Relaxed structures: Mn5Fe3

In Mn5Fe3, one Fe atom in 12 (next to 4 Fe and 8 Mn) was replaced by Al or Zn. All runs used one cell of 32 atoms, in which the atoms and the lattice relaxed.

Mn5Fe3 (Cmmm), spin-polarized, relaxed in PBEsol (doubtful):
{"group": "Cmmm", "cell": {"a": 6.929, "b": 6.936, "c": 3.469}, "sites": [["Fe", "2b", 0, 0.5, 0], ["Fe", "4j", 0, 0.2539, 0.5], ["Mn", "2a", 0, 0, 0], ["Mn", "4e", 0.25, 0.25, 0], ["Mn", "4h", 0.2495, 0, 0.5]]}

Al substituting for Fe (next to 4 Fe and 8 Mn) in Mn5Fe3 (Cmmm), 1 in 12, spin-polarized, relaxed in PBEsol (doubtful):
{"group": "Fmmm", "cell": {"a": 6.971, "b": 13.857, "c": 14.035}, "sites": [["Al", "4b", 0, 0, 0.5], ["Fe", "4a", 0, 0, 0], ["Fe", "8c", 0, 0.25, 0.25], ["Fe", "16k", 0.25, 0.1253, 0.25], ["Fe", "16o", 0.243, 0.1279, 0], ["Mn", "8h", 0, 0.2482, 0.5], ["Mn", "8i", 0, 0, 0.251], ["Mn", "16j", 0.25, 0.25, 0.1272], ["Mn", "16m", 0, 0.1257, 0.1253], ["Mn", "16m", 0, 0.1285, 0.3716], ["Mn", "16n", 0.2409, 0, 0.1273]]}

Zn substituting for Fe (next to 4 Fe and 8 Mn) in Mn5Fe3 (Cmmm), 1 in 12, spin-polarized, relaxed in PBEsol (doubtful):
{"group": "Fmmm", "cell": {"a": 6.973, "b": 13.842, "c": 14.035}, "sites": [["Fe", "4a", 0, 0, 0], ["Fe", "8c", 0, 0.25, 0.25], ["Fe", "16k", 0.25, 0.1249, 0.25], ["Fe", "16o", 0.2445, 0.1274, 0], ["Mn", "8h", 0, 0.2495, 0.5], ["Mn", "8i", 0, 0, 0.25], ["Mn", "16j", 0.25, 0.25, 0.1275], ["Mn", "16m", 0, 0.1253, 0.1252], ["Mn", "16m", 0, 0.1277, 0.3723], ["Mn", "16n", 0.2433, 0, 0.1261], ["Zn", "4b", 0, 0, 0.5]]}
